Relaxed structures: SrMoN3

In SrMoN3, one N atom in 18 (site 4 of 6) was replaced by Ge, As or Se. All runs used one cell of 30 atoms, in which the atoms and the lattice relaxed.

SrMoN3 (P1), relaxed in r2SCAN:
30
Lattice="-3.7318 6.3235 0.0118 4.4347 2.2903 -6.1426 -2.8286 -4.0183 -6.2004" pbc="T T T"
N -2.195 4.301 -9.748
Sr -2.193 0.604 -9.489
Sr 1.472 0.599 -9.473
Mo -0.427 -2.584 -9.417
Mo -0.494 3.734 -9.389
N -4.223 2.305 -8.393
N -0.558 2.3 -8.377
N -0.192 -0.868 -8.162
N -0.259 5.45 -8.135
N 0.756 -0.553 -7.165
N -2.909 -0.548 -7.18
N 0.689 5.765 -7.138
Mo -1.076 -0.736 -6.301
Mo -1.143 5.582 -6.274
Sr -6.532 2.316 -6.213
Sr -2.867 2.311 -6.198
Sr 0.798 2.306 -6.183
N -1.053 -2.207 -5.33
N -1.12 4.112 -5.303
N 2.545 4.107 -5.287
N -4.734 0.727 -5.181
N -1.069 0.722 -5.166
N -1.136 7.04 -5.139
N -2.965 2.006 -3.59
N 0.7 2.001 -3.575
Sr -3.03 4.627 -3.304
Mo -1.264 1.439 -3.232
N -1.328 0.004 -2.219
N -1.029 3.155 -1.977
Mo -1.913 3.287 -0.116

SrMoN3 (P1), relaxed in PBEsol:
30
Lattice="-3.6964 6.2486 0.0338 4.41 2.252 -6.0936 -2.8199 -4.0031 -6.1755" pbc="T T T"
N -2.19 4.231 -9.673
Mo -0.425 -2.587 -9.372
Sr -2.178 0.576 -9.433
Sr 1.464 0.578 -9.417
Mo -0.479 3.664 -9.322
N -4.181 2.22 -8.323
N -0.539 2.223 -8.307
N -0.187 -0.885 -8.118
N -0.242 5.366 -8.069
N -2.891 -0.596 -7.146
N 0.751 -0.594 -7.13
N 0.697 5.657 -7.08
Mo -1.08 -0.752 -6.268
Sr -2.796 -3.984 -6.193
Mo -1.135 5.499 -6.218
Sr -2.851 2.267 -6.143
Sr 0.792 2.269 -6.127
N -1.057 -2.222 -5.287
N -1.112 4.029 -5.238
N 2.531 4.031 -5.222
N -4.704 0.7 -5.139
N -1.062 0.702 -5.123
N -1.116 6.953 -5.073
N -2.958 1.981 -3.563
N 0.684 1.983 -3.547
Sr -3.001 4.577 -3.274
Mo -1.247 1.414 -3.212
N -1.307 -0.027 -2.198
N -1.01 3.116 -1.959
Mo -1.902 3.249 -0.109

SrMoN3 (P1), relaxed in r2SCAN+D3(BJ)-ATM:
30
Lattice="-3.7244 6.2933 0.0248 4.4166 2.2613 -6.1082 -2.8302 -4.0161 -6.1934" pbc="T T T"
N -2.207 4.257 -9.706
Sr -2.201 0.585 -9.465
Mo -0.441 -2.596 -9.388
Sr 1.456 0.58 -9.445
Mo -0.508 3.692 -9.343
N -4.237 2.267 -8.346
N -0.58 2.262 -8.326
N -0.201 -0.882 -8.141
N -0.269 5.406 -8.096
N -2.909 -0.566 -7.164
N 0.748 -0.571 -7.144
N 0.68 5.717 -7.099
Mo -1.082 -0.752 -6.283
Sr -6.517 2.29 -6.2
Sr -2.86 2.284 -6.18
Sr 0.797 2.279 -6.16
Mo -1.149 5.536 -6.238
N -1.056 -2.223 -5.315
N -1.124 4.065 -5.27
N 2.533 4.059 -5.25
N -4.729 0.702 -5.16
N -1.072 0.697 -5.14
N -1.14 6.985 -5.095
N -2.966 1.99 -3.577
N 0.691 1.985 -3.557
Sr -3.028 4.606 -3.292
Mo -1.268 1.425 -3.215
N -1.339 -0.005 -2.198
N -1.028 3.139 -1.968
Mo -1.908 3.269 -0.11

Ge substituting for N (site 4 of 6) in SrMoN3 (P1), 1 in 18, spin-polarized, relaxed in r2SCAN:
30
Lattice="-3.7046 6.4285 -0.0616 4.4652 2.44 -6.3598 -2.8281 -4.0227 -6.3109" pbc="T T T"
Sr -1.973 4.722 -12.456
N -0.21 0.268 -11.844
N -2.099 4.37 -9.962
Sr 1.386 0.54 -9.835
Sr -2.167 0.804 -9.773
Mo -0.423 -2.527 -9.662
Mo -0.353 3.91 -9.663
N -0.359 2.438 -8.705
N -4.22 2.482 -8.694
N -0.167 -0.816 -8.354
N -0.174 5.602 -8.375
N -2.902 -0.413 -7.42
N 0.74 5.957 -7.366
N 0.764 -0.584 -7.337
Mo -1.102 -0.668 -6.499
Mo -1.112 5.764 -6.521
Sr -2.892 2.458 -6.434
Sr 0.776 2.423 -6.291
N -1.113 -2.122 -5.472
N -1.082 4.288 -5.549
N -1.058 0.852 -5.447
N -4.652 0.733 -5.298
N -1.101 7.193 -5.304
N -2.93 2.232 -3.834
N 0.743 2.209 -3.74
Mo -1.219 1.734 -3.579
Sr -2.981 4.72 -3.458
Ge -1.512 0.036 -2.051
N -1.021 3.367 -2.089
Mo -1.864 3.329 -0.162

Ge substituting for N (site 4 of 6) in SrMoN3 (P1), 1 in 18, spin-polarized, relaxed in PBEsol:
30
Lattice="-3.6662 6.3294 -0.0305 4.4432 2.386 -6.3294 -2.8091 -3.997 -6.3015" pbc="T T T"
Sr -1.955 4.575 -12.37
N -2.069 4.264 -9.899
Sr 1.397 0.512 -9.825
Sr -2.131 0.772 -9.738
Mo -0.393 -2.528 -9.644
Mo -0.297 3.828 -9.617
N -0.281 2.345 -8.658
N -4.139 2.375 -8.644
N -0.157 -0.828 -8.33
N -0.154 5.509 -8.323
N -2.875 -0.471 -7.406
N 0.76 -0.623 -7.32
N 0.752 5.86 -7.324
Mo -1.106 -0.701 -6.488
Mo -1.099 5.656 -6.483
Sr -2.878 2.403 -6.38
Sr 0.766 2.356 -6.242
N -1.061 4.181 -5.498
N 2.607 4.17 -5.492
N -1.119 -2.152 -5.449
N -1.059 0.801 -5.399
N -4.602 0.684 -5.255
N -1.092 7.067 -5.238
N -2.92 2.22 -3.82
N 0.731 2.184 -3.71
Mo -1.191 1.698 -3.583
Sr -2.947 4.673 -3.444
N -1.007 3.299 -2.057
Ge -1.525 0.037 -2.015
Mo -1.857 3.27 -0.149

Ge substituting for N (site 4 of 6) in SrMoN3 (P1), 1 in 18, spin-polarized, relaxed in r2SCAN+D3(BJ)-ATM:
30
Lattice="-3.6972 6.3946 -0.0492 4.4493 2.4112 -6.3275 -2.8288 -4.0172 -6.3025" pbc="T T T"
Sr -1.971 4.668 -12.413
N -2.107 4.322 -9.919
Sr 1.374 0.522 -9.812
Sr -2.175 0.789 -9.749
Mo -0.436 -2.534 -9.629
Mo -0.363 3.865 -9.617
N -0.374 2.397 -8.654
N -4.235 2.446 -8.643
N -0.173 -0.827 -8.333
N -0.182 5.558 -8.339
N -2.902 -0.425 -7.405
N 0.758 -0.598 -7.316
N 0.733 5.91 -7.329
Mo -1.106 -0.682 -6.482
Mo -1.115 5.719 -6.487
Sr -2.884 2.432 -6.417
Sr 0.768 2.398 -6.262
N -1.115 -2.135 -5.455
N -1.086 4.242 -5.518
N 2.609 4.237 -5.504
N -1.061 0.83 -5.422
N -4.645 0.705 -5.275
N -1.104 7.136 -5.26
N -2.931 2.212 -3.821
N 0.735 2.195 -3.721
Mo -1.222 1.718 -3.558
Sr -2.979 4.697 -3.45
N -1.021 3.35 -2.083
Ge -1.517 0.018 -2.036
Mo -1.858 3.307 -0.159

As substituting for N (site 4 of 6) in SrMoN3 (P1), 1 in 18, relaxed in r2SCAN:
30
Lattice="-3.7398 6.4361 -0.0718 4.4531 2.4195 -6.2913 -2.8569 -4.0198 -6.279" pbc="T T T"
Sr -1.995 4.782 -12.398
N -2.174 4.424 -9.915
Sr 1.287 0.59 -9.748
Sr -2.247 0.772 -9.713
Mo -0.459 -2.525 -9.596
Mo -0.457 3.901 -9.592
N -4.251 2.477 -8.659
N -0.548 2.443 -8.619
N -0.209 -0.83 -8.287
N -0.208 5.574 -8.308
N -2.942 -0.439 -7.371
N 0.74 -0.533 -7.29
N 0.712 5.884 -7.302
Mo -1.152 5.768 -6.47
Mo -1.117 -0.645 -6.445
Sr -2.897 2.46 -6.413
Sr 0.772 2.434 -6.293
N -1.138 4.297 -5.495
N 2.569 4.291 -5.463
N -1.108 -2.09 -5.428
N -1.089 0.875 -5.369
N -4.702 0.759 -5.276
N -1.123 7.218 -5.301
N -2.961 2.208 -3.801
N 0.721 2.153 -3.709
Mo -1.272 1.675 -3.49
Sr -3 4.711 -3.438
As -1.435 -0.085 -2.062
N -1.033 3.291 -2.08
Mo -1.895 3.338 -0.167

As substituting for N (site 4 of 6) in SrMoN3 (P1), 1 in 18, relaxed in PBEsol:
30
Lattice="-3.7106 6.3443 -0.0414 4.4241 2.3592 -6.2384 -2.8504 -4.0011 -6.2661" pbc="T T T"
Sr -1.994 4.657 -12.29
N -2.179 4.324 -9.836
Sr 1.265 0.568 -9.712
Sr -2.244 0.733 -9.669
Mo -0.458 -2.53 -9.558
Mo -0.446 3.806 -9.525
N -0.528 2.339 -8.551
N -4.217 2.371 -8.59
N -0.206 -0.859 -8.246
N -0.199 5.461 -8.235
N 0.732 -0.57 -7.261
N -2.928 -0.493 -7.344
N 0.713 5.751 -7.24
Mo -1.127 -0.669 -6.42
Sr -2.889 2.394 -6.355
Mo -1.155 5.664 -6.413
Sr 0.761 2.377 -6.239
N -1.113 -2.109 -5.389
N -1.139 4.193 -5.43
N 2.547 4.178 -5.399
N -1.09 0.838 -5.322
N -4.675 0.716 -5.232
N -1.117 7.101 -5.223
N -2.967 2.161 -3.766
N 0.7 2.122 -3.676
Mo -1.257 1.635 -3.469
Sr -2.97 4.644 -3.416
N -1.017 3.232 -2.052
As -1.419 -0.126 -2.034
Mo -1.889 3.289 -0.159

As substituting for N (site 4 of 6) in SrMoN3 (P1), 1 in 18, relaxed in r2SCAN+D3(BJ)-ATM:
30
Lattice="-3.7294 6.4022 -0.0567 4.4372 2.3902 -6.2583 -2.8579 -4.0184 -6.2722" pbc="T T T"
Sr -1.992 4.727 -12.352
N -2.18 4.374 -9.871
Sr 1.277 0.568 -9.722
Sr -2.251 0.751 -9.69
Mo -0.47 -2.536 -9.566
Mo -0.464 3.852 -9.546
N -4.261 2.435 -8.609
N -0.559 2.398 -8.567
N -0.216 -0.848 -8.265
N -0.214 5.524 -8.268
N -2.941 -0.462 -7.355
N 0.733 -0.548 -7.269
N 0.707 5.831 -7.264
Mo -1.123 -0.659 -6.428
Sr -2.89 2.435 -6.393
Mo -1.155 5.721 -6.433
Sr 0.765 2.409 -6.265
N -1.14 4.249 -5.461
N -1.109 -2.103 -5.41
N 2.561 4.237 -5.43
N -4.694 0.728 -5.253
N -1.093 0.855 -5.346
N -1.123 7.162 -5.255
N -2.964 2.188 -3.786
N 0.713 2.138 -3.69
Mo -1.274 1.657 -3.475
Sr -2.994 4.685 -3.425
As -1.436 -0.101 -2.05
N -1.031 3.273 -2.07
Mo -1.89 3.315 -0.161

Se substituting for N (site 4 of 6) in SrMoN3 (P1), 1 in 18, relaxed in r2SCAN:
30
Lattice="-3.8096 6.3222 0.0608 4.5091 2.2309 -6.2547 -2.8513 -4.0447 -6.3439" pbc="T T T"
Sr -2.129 4.431 -12.303
N -0.254 0.04 -11.665
N -2.215 4.079 -9.797
Sr -2.127 0.698 -9.7
Mo -0.313 -2.7 -9.646
Sr 1.432 0.354 -9.647
Mo -0.362 3.659 -9.567
N -4.232 2.181 -8.601
N -0.308 2.193 -8.632
N -0.194 -1.031 -8.226
N -0.299 5.309 -8.149
N -3.027 -0.61 -7.382
N 0.754 -0.84 -7.194
N 0.652 5.615 -7.153
Mo -1.145 -0.745 -6.424
Sr -3.054 2.406 -6.352
Sr 0.875 2.249 -6.327
Mo -1.189 5.383 -6.29
N -1.203 -2.172 -5.374
N -1.145 0.804 -5.443
N -4.81 0.692 -5.283
N -1.107 3.882 -5.237
N -1.215 6.835 -5.161
Mo -1.165 2.106 -3.727
N 0.793 2.066 -3.69
N -3.036 2.152 -3.732
Sr -3.17 4.692 -3.342
Se -1.372 0.092 -2.201
N -1.033 3.123 -2.003
Mo -1.985 3.285 -0.089

Se substituting for N (site 4 of 6) in SrMoN3 (P1), 1 in 18, relaxed in PBEsol:
30
Lattice="-3.7867 6.2354 0.0882 4.4979 2.1822 -6.2017 -2.8439 -4.0229 -6.3135" pbc="T T T"
Sr -2.121 4.328 -12.188
N -0.249 -0.031 -11.56
N -2.199 3.984 -9.703
Mo -0.303 -2.704 -9.59
Sr 1.436 0.317 -9.578
Sr -2.113 0.674 -9.631
Mo -0.336 3.571 -9.502
N -0.269 2.097 -8.563
N -4.197 2.079 -8.523
N -0.185 -1.078 -8.157
N -0.283 5.211 -8.072
N -3.006 -0.648 -7.333
N 0.749 -0.906 -7.139
N 0.662 5.483 -7.085
Mo -1.16 -0.757 -6.379
Sr 0.884 2.217 -6.278
Sr -3.057 2.36 -6.286
Mo -1.186 5.283 -6.228
N -1.138 0.794 -5.392
N -1.216 -2.177 -5.315
N -4.79 0.661 -5.236
N -1.093 3.779 -5.158
N -1.2 6.731 -5.093
N -3.033 2.115 -3.694
Mo -1.144 2.104 -3.734
N 0.792 2.03 -3.65
Sr -3.157 4.635 -3.299
Se -1.372 0.088 -2.18
N -1.021 3.092 -1.988
Mo -1.976 3.236 -0.086

Se substituting for N (site 4 of 6) in SrMoN3 (P1), 1 in 18, relaxed in r2SCAN+D3(BJ)-ATM:
30
Lattice="-3.8025 6.287 0.0722 4.4953 2.2035 -6.2208 -2.8551 -4.0393 -6.3342" pbc="T T T"
Sr -2.13 4.377 -12.257
N -0.262 -0.004 -11.621
N -2.223 4.027 -9.751
Sr -2.138 0.682 -9.671
Mo -0.33 -2.71 -9.614
Sr 1.416 0.334 -9.614
Mo -0.375 3.614 -9.518
N -4.252 2.139 -8.555
N -0.325 2.15 -8.579
N -0.201 -1.049 -8.199
N -0.305 5.263 -8.112
N -3.024 -0.621 -7.365
N 0.748 -0.861 -7.169
N 0.648 5.567 -7.115
Mo -1.152 -0.757 -6.405
Sr 0.872 2.224 -6.297
Sr -3.05 2.379 -6.335
Mo -1.192 5.337 -6.258
N -1.209 -2.182 -5.355
N -1.148 0.787 -5.417
N -4.803 0.668 -5.261
N -1.107 3.835 -5.207
N -1.217 6.782 -5.121
N 0.788 2.05 -3.668
N -3.038 2.132 -3.716
Mo -1.169 2.096 -3.718
Sr -3.176 4.669 -3.33
Se -1.38 0.084 -2.189
N -1.032 3.108 -1.993
Mo -1.977 3.264 -0.086
